Relaxed structures: Sc5Pd4Zn

Films of Sc5Pd4Zn were cut with (110) or (101) faces. Each has the bulk's composition, and bare surfaces. Indices refer to the conventional cell of the ordered crystal (P4/mmm). On the cubic axes of the simpler crystal in which Zn and Pd aren't told apart, (110) is of the type {110} and (101) is of the type {510}. The in-plane lattice was held at the bulk's, and all atoms relaxed.

Sc5Pd4Zn (P4/mmm), relaxed in r2SCAN+rVV10:
{"group": "P4/mmm", "cell": {"a": 3.281, "c": 16.51}, "sites": [["Pd", "2h", 0.5, 0.5, 0.1001], ["Pd", "2h", 0.5, 0.5, 0.2999], ["Sc", "1a", 0, 0, 0], ["Sc", "2g", 0, 0, 0.1993], ["Sc", "2g", 0, 0, 0.3978], ["Zn", "1d", 0.5, 0.5, 0.5]]}

The (110) surface of Sc5Pd4Zn (P4/mmm), 9.2 Å film, relaxed in r2SCAN:
40
Lattice="16.575 0 0 0 4.6572 0 0 0 19.9314" pbc="T T F"
Sc 6.581 2.329 6.393
Sc 9.994 2.329 6.393
Zn 8.288 0 6.507
Sc 0 2.329 6.501
Sc 3.297 2.329 6.485
Sc 13.278 2.329 6.485
Pd 4.99 0 6.71
Pd 11.585 0 6.71
Pd 1.66 0 6.753
Pd 14.915 0 6.753
Pd 5.03 2.329 8.725
Zn 8.288 2.329 8.684
Pd 11.545 2.329 8.725
Sc 0 0 8.845
Sc 3.343 0 8.839
Sc 6.627 0 8.823
Sc 9.948 0 8.823
Sc 13.232 0 8.839
Pd 1.689 2.329 8.774
Pd 14.886 2.329 8.774
Sc 0 2.329 11.086
Sc 3.343 2.329 11.092
Sc 6.627 2.329 11.109
Sc 9.948 2.329 11.109
Sc 13.232 2.329 11.092
Pd 1.689 0 11.158
Pd 5.03 0 11.206
Zn 8.288 0 11.248
Pd 11.545 0 11.206
Pd 14.886 0 11.158
Pd 1.66 2.329 13.178
Pd 4.99 2.329 13.222
Pd 11.585 2.329 13.222
Pd 14.915 2.329 13.178
Sc 0 0 13.431
Sc 3.297 0 13.446
Sc 13.278 0 13.446
Zn 8.288 2.329 13.425
Sc 6.581 0 13.538
Sc 9.994 0 13.538

The (110) surface of Sc5Pd4Zn (P4/mmm), 9.2 Å film, relaxed in PBEsol:
40
Lattice="16.4134 0 0 0 4.6207 0 0 0 19.9314" pbc="T T F"
Sc 6.514 2.31 6.417
Sc 9.899 2.31 6.417
Zn 8.207 0 6.546
Sc 0 2.31 6.522
Sc 3.266 2.31 6.503
Sc 13.148 2.31 6.503
Pd 4.94 0 6.734
Pd 11.473 0 6.734
Pd 1.644 0 6.778
Pd 14.769 0 6.778
Pd 4.979 2.31 8.728
Zn 8.207 2.31 8.692
Pd 11.434 2.31 8.728
Sc 6.567 0 8.835
Sc 9.846 0 8.835
Pd 1.675 2.31 8.773
Pd 14.739 2.31 8.773
Sc 0 0 8.86
Sc 3.312 0 8.854
Sc 13.101 0 8.854
Sc 0 2.31 11.071
Sc 3.312 2.31 11.077
Sc 6.567 2.31 11.096
Sc 9.846 2.31 11.096
Sc 13.101 2.31 11.077
Pd 1.675 0 11.159
Pd 4.979 0 11.204
Zn 8.207 0 11.239
Pd 11.434 0 11.204
Pd 14.739 0 11.159
Pd 1.644 2.31 13.153
Pd 4.94 2.31 13.197
Pd 11.473 2.31 13.197
Pd 14.769 2.31 13.153
Sc 0 0 13.41
Sc 3.266 0 13.429
Sc 13.148 0 13.429
Zn 8.207 2.31 13.386
Sc 6.514 0 13.514
Sc 9.899 0 13.514

The (110) surface of Sc5Pd4Zn (P4/mmm), 9.2 Å film, relaxed in r2SCAN+rVV10:
40
Lattice="16.5103 0 0 0 4.6397 0 0 0 19.9314" pbc="T T F"
Sc 6.55 2.32 6.395
Sc 9.96 2.32 6.395
Zn 8.255 0 6.527
Sc 0 2.32 6.498
Sc 3.282 2.32 6.482
Sc 13.228 2.32 6.482
Pd 4.965 0 6.721
Pd 11.545 0 6.721
Pd 1.652 0 6.761
Pd 14.858 0 6.761
Pd 5.005 2.32 8.733
Zn 8.255 2.32 8.68
Pd 11.505 2.32 8.733
Sc 3.328 0 8.845
Sc 6.601 0 8.83
Sc 9.909 0 8.83
Sc 13.182 0 8.845
Pd 1.68 2.32 8.776
Pd 14.83 2.32 8.776
Sc 0 0 8.851
Sc 0 2.32 11.081
Sc 3.328 2.32 11.087
Sc 6.601 2.32 11.102
Sc 9.909 2.32 11.102
Sc 13.182 2.32 11.087
Pd 1.68 0 11.155
Pd 5.005 0 11.198
Pd 11.505 0 11.198
Pd 14.83 0 11.155
Zn 8.255 0 11.252
Pd 1.652 2.32 13.17
Pd 4.965 2.32 13.21
Pd 11.545 2.32 13.21
Pd 14.858 2.32 13.17
Sc 0 0 13.434
Sc 3.282 0 13.449
Sc 13.228 0 13.449
Zn 8.255 2.32 13.405
Sc 6.55 0 13.537
Sc 9.96 0 13.537

The (101) surface of Sc5Pd4Zn (P4/mmm), 9.6 Å film, relaxed in r2SCAN:
30
Lattice="16.899 0 0 0 3.2931 0 0 0 21.9725" pbc="T T F"
Sc 9.677 0 6.49
Pd 1.535 1.647 6.756
Sc 13.061 0 7.148
Pd 4.64 1.647 7.315
Zn 7.575 1.647 7.493
Sc 16.486 0 7.752
Pd 11.111 1.647 8.139
Sc 2.734 0 8.495
Pd 14.444 1.647 8.827
Sc 5.815 0 9.057
Sc 9.069 0 9.571
Pd 0.701 1.647 9.801
Sc 12.387 0 10.227
Pd 3.94 1.647 10.586
Sc 15.61 0 10.986
Zn 7.161 1.647 10.986
Pd 10.382 1.647 11.386
Sc 1.935 0 11.746
Pd 13.621 1.647 12.172
Sc 5.253 0 12.401
Sc 8.507 0 12.916
Pd 16.777 1.647 13.146
Sc 11.588 0 13.478
Pd 3.211 1.647 13.834
Sc 14.735 0 14.221
Zn 6.747 1.647 14.48
Pd 9.682 1.647 14.658
Sc 1.261 0 14.825
Pd 12.787 1.647 15.217
Sc 4.644 0 15.483

The (101) surface of Sc5Pd4Zn (P4/mmm), 9.6 Å film, relaxed in PBEsol:
30
Lattice="16.7355 0 0 0 3.2673 0 0 0 21.9725" pbc="T T F"
Sc 9.596 0 6.53
Pd 1.526 1.634 6.817
Sc 12.928 0 7.175
Pd 4.583 1.634 7.35
Zn 7.471 1.634 7.506
Sc 16.316 0 7.774
Pd 11.01 1.634 8.193
Sc 2.711 0 8.538
Pd 14.29 1.634 8.876
Sc 5.753 0 9.078
Sc 8.968 0 9.558
Pd 0.683 1.634 9.797
Sc 12.268 0 10.231
Pd 3.912 1.634 10.611
Sc 15.459 0 10.986
Zn 7.092 1.634 10.986
Pd 10.272 1.634 11.362
Sc 1.916 0 11.741
Pd 13.501 1.634 12.176
Sc 5.215 0 12.414
Sc 8.43 0 12.895
Pd 16.629 1.634 13.096
Sc 11.473 0 13.434
Pd 3.173 1.634 13.779
Sc 14.603 0 14.198
Zn 6.713 1.634 14.466
Pd 9.6 1.634 14.623
Sc 1.255 0 14.797
Pd 12.658 1.634 15.156
Sc 4.587 0 15.442

The (101) surface of Sc5Pd4Zn (P4/mmm), 9.6 Å film, relaxed in r2SCAN+rVV10:
30
Lattice="16.8331 0 0 0 3.2808 0 0 0 21.9725" pbc="T T F"
Sc 9.637 0 6.497
Pd 1.536 1.64 6.773
Sc 13.01 0 7.151
Pd 4.619 1.64 7.324
Zn 7.535 1.64 7.501
Sc 16.418 0 7.756
Pd 11.072 1.64 8.163
Sc 2.725 0 8.512
Pd 14.385 1.64 8.846
Sc 5.79 0 9.068
Sc 9.03 0 9.566
Pd 0.696 1.64 9.798
Sc 12.341 0 10.228
Pd 3.923 1.64 10.595
Sc 15.55 0 10.986
Zn 7.133 1.64 10.986
Pd 10.343 1.64 11.378
Sc 1.925 0 11.744
Pd 13.57 1.64 12.174
Sc 5.236 0 12.406
Sc 8.476 0 12.904
Pd 16.714 1.64 13.126
Sc 11.541 0 13.46
Pd 3.194 1.64 13.809
Sc 14.681 0 14.217
Zn 6.732 1.64 14.472
Pd 9.647 1.64 14.648
Sc 1.256 0 14.822
Pd 12.73 1.64 15.2
Sc 4.629 0 15.475
